Relaxed structures: MgFe2

In MgFe2, one Mg atom in 8 was replaced by Cu or Pb. All runs used one cell of 24 atoms, in which the atoms and the lattice relaxed.

MgFe2 (Fd-3m), spin-polarized, relaxed in PBEsol:
{"group": "Fd-3m", "origin": 2, "cell": {"a": 6.758}, "sites": [["Fe", "16d", 0, 0, 0.5], ["Mg", "8a", 0.125, 0.125, 0.125]]}

Cu substituting for Mg in MgFe2 (Fd-3m), 1 in 8, spin-polarized, relaxed in PBEsol:
{"group": "P-43m", "cell": {"a": 6.734}, "sites": [["Cu", "1a", 0, 0, 0], ["Fe", "4e", 0.3742, 0.3742, 0.6258], ["Fe", "12i", 0.1234, 0.1234, 0.6281], ["Mg", "3c", 0, 0.5, 0.5], ["Mg", "4e", 0.2466, 0.2466, 0.2466]]}

Cu substituting for Mg in MgFe2 (Fd-3m), 1 in 8, spin-polarized, relaxed in r2SCAN (doubtful):
{"group": "P-43m", "cell": {"a": 6.996}, "sites": [["Cu", "1a", 0, 0, 0], ["Fe", "4e", 0.3743, 0.3743, 0.6257], ["Fe", "12i", 0.1234, 0.1234, 0.6276], ["Mg", "3c", 0, 0.5, 0.5], ["Mg", "4e", 0.2466, 0.2466, 0.2466]]}

Pb substituting for Mg in MgFe2 (Fd-3m), 1 in 8, spin-polarized, relaxed in PBEsol:
{"group": "P-43m", "cell": {"a": 6.816}, "sites": [["Fe", "4e", 0.3752, 0.3752, 0.6248], ["Fe", "12i", 0.1257, 0.1257, 0.6231], ["Mg", "3c", 0, 0.5, 0.5], ["Mg", "4e", 0.2547, 0.2547, 0.2547], ["Pb", "1a", 0, 0, 0]]}

Pb substituting for Mg in MgFe2 (Fd-3m), 1 in 8, spin-polarized, relaxed in r2SCAN (doubtful):
{"group": "P-43m", "cell": {"a": 7.068}, "sites": [["Fe", "4e", 0.3755, 0.3755, 0.6245], ["Fe", "12i", 0.1262, 0.1262, 0.6218], ["Mg", "3c", 0, 0.5, 0.5], ["Mg", "4e", 0.2535, 0.2535, 0.2535], ["Pb", "1a", 0, 0, 0]]}
